Relaxed structures: GeSc2Te4

Films of GeSc2Te4 with (100) faces were cut to different thicknesses. Each has the bulk's composition, and bare surfaces. Indices refer to the conventional cell of the ordered crystal (I-4m2). The in-plane lattice was held at the bulk's, and all atoms relaxed.

The (100) surface of GeSc2Te4 (I-4m2), 5.9 Å film, relaxed in PBE (GPAW):
14
Lattice="5.9096 0 0 0 11.7044 0 0 0 15.9552" pbc="T T F"
Te 2.955 2.748 6.1
Te 0 5.705 6.187
Te 2.955 8.925 6.384
Ge 2.955 6.057 6.529
Te 0 11.701 6.682
Sc 0 2.874 6.812
Sc 2.955 0.028 6.98
Sc 0 5.881 8.975
Sc 2.955 8.727 9.144
Te 2.955 5.849 9.273
Ge 0 0.205 9.426
Te 0 3.073 9.571
Te 2.955 11.557 9.769
Te 0 8.6 9.856

The (100) surface of GeSc2Te4 (I-4m2), 8.9 Å film, relaxed in PBE (GPAW):
21
Lattice="5.9096 0 0 0 11.7044 0 0 0 18.9105" pbc="T T F"
Te 2.955 2.809 5.984
Te 0 0.008 6.407
Te 0 5.707 6.499
Te 2.955 8.934 6.541
Sc 2.955 0.059 6.628
Sc 0 2.869 6.677
Ge 2.955 6.225 6.67
Te 2.955 0.032 9.455
Te 0 2.853 9.455
Sc 0 5.785 9.455
Te 2.955 5.782 9.455
Te 0 8.64 9.455
Sc 2.955 8.745 9.455
Ge 0 11.5 9.455
Sc 0 2.869 12.234
Ge 2.955 6.225 12.24
Sc 2.955 0.059 12.283
Te 0 5.707 12.412
Te 2.955 8.934 12.37
Te 0 0.008 12.504
Te 2.955 2.809 12.926
